Ca5MgIr2O12 (P1)

Ca5MgIr2O12 was modelled from Ca3IrO6 (R-3) by replacing 16.7% of the Ca by Sr in an ordered pattern, then replacing Sr by Mg.

How was it computed?
VASP relaxed the cell in r2SCAN, with PBE PAW potentials (O, Mg, Ca_sv, Ir), a 520 eV cutoff, Gaussian smearing of 0.02 eV. That geometry also served for the hybrid HSE06 (VASP).

Computing times, on virtual CPUs of a shared AMD EPYC server
Method | k-points | One run
r2SCAN (VASP) | 3×3×3 | not given
r2SCAN (GPAW) | 3×3×3 | 2.8 h on 8 CPUs
HSE06 (VASP) | 2×2×2 | not given
One run is the wall time to compute the 20-atom cell from scratch, at fixed geometry with those k-points, plus any analysis of its bands, orbitals and charges, which differs between methods.

Spin-orbit coupling is left out of the properties listed below, though the crystal holds Ir. The spins were started parallel, and another order may lie lower.

What does the calculation predict?
Method | Band gap (eV) | Formation energy (eV/atom) | Spin moment per atom (μB) | Volume per atom (Å³)
r2SCAN | 0.66 | −2.305 | 0.30 | 13.41
HSE06 | 1.84 | n/a | 0.30 | n/a

In r2SCAN the valence edge is mainly O p and Ir d; the conduction edge is mainly Ir d and O p. PBEsol in the program Quantum ESPRESSO disagrees on the band gap, giving 0.15 eV.

Where are the atoms?
Triclinic, P1 (No. 1), with a = 6.439 Å, b = 6.450 Å, c = 6.468 Å, α = 91.4°, β = 92.3°, γ = 91.9°
O (0.042, 0.712, 0.924), (0.955, 0.284, 0.080), (0.923, 0.048, 0.722), (0.103, 0.954, 0.291), (0.713, 0.928, 0.072), (0.296, 0.066, 0.971), (0.547, 0.210, 0.411), (0.443, 0.792, 0.552), (0.423, 0.587, 0.209), (0.571, 0.434, 0.775), (0.213, 0.431, 0.561), (0.784, 0.565, 0.431)
Mg (0.429, 0.941, 0.251)
Ca (0.567, 0.063, 0.755), (0.246, 0.427, 0.934), (0.748, 0.569, 0.065), (0.930, 0.240, 0.430), (0.068, 0.754, 0.568)
Ir (0.002, 0.997, 0.009), (0.496, 0.501, 0.489)